Crystal record: Ba3GeSe5 (I4/mcm)

This crystal was modelled from Ba3SiO5 (I4/mcm) by replacing O by Se, then replacing Si by Ge.

How was it computed?
r2SCAN: meta-GGA DFT (our DFT code), gave the structure
HSE06: hybrid DFT (VASP), at the r2SCAN geometry
PBEsol: plane-wave DFT (our DFT code), relaxed for itself
MACE-MPA-0+D3(BJ): machine-learned potential, relaxed for itself

Computing times, on virtual CPUs of a shared AMD EPYC server
Method | k-points | One run
r2SCAN (our DFT code) | 4×4×4 | 97 s on 2 CPUs
r2SCAN (GPAW) | 4×4×4 | not given
PBEsol (our DFT code) | 4×4×4 | 72 s on 1 CPU
GLLB-SC (GPAW) | 4×4×4 | not given
M06-2X (VASP) | 2×2×2 | not given
HSE06 (VASP) | 2×2×2 | not given
MACE-MPA-0+D3(BJ) | n/a | under 1 s on 1 CPU
One run is the wall time to compute the 18-atom cell from scratch, at fixed geometry with those k-points, plus any analysis of its bands, orbitals and charges, which differs between methods.

Where are the atoms?
Tetragonal, I4/mcm (No. 140), with a = 8.784 Å, c = 14.496 Å
Se 4c (0, 0, 0), 16l (0.147, 0.353, 0.1501)
Ge 4b (0, 1/2, 1/4)
Ba 4a (0, 0, 1/4), 8h (0.338, 0.162, 0)

Ge has 4 Se at 2.33 Å.

What does the calculation predict?
Property | Method and value
Band gap (eV) | r2SCAN gives 1.27, HSE06 gives 1.79, PBEsol gives 0.77
Formation energy (eV/atom) | r2SCAN gives −1.735, PBEsol gives −1.496, MACE-MPA-0+D3(BJ) gives −1.513
Volume per atom (Å³) | r2SCAN gives 31.07, PBEsol gives 29.52, MACE-MPA-0+D3(BJ) gives 30.33
Bulk modulus (GPa) | PBEsol gives 37, MACE-MPA-0+D3(BJ) gives 34
Harmonic-mean electron mass (m_e) | r2SCAN gives 0.556, PBEsol gives 0.523
Harmonic-mean hole mass (m_e) | r2SCAN gives 0.60, PBEsol gives 0.53

In r2SCAN the gap is direct; the valence edge is mainly Se p; the conduction edge is mainly Se p and Ge s. M06-2X typically makes a semiconductor's gap 2.3 eV too wide. The hybrid M06-2X in the program VASP disagrees on the band gap, giving 4.20 eV.

What is known of its stability?
At 0 K, r2SCAN finds no imaginary vibration at the zone centre.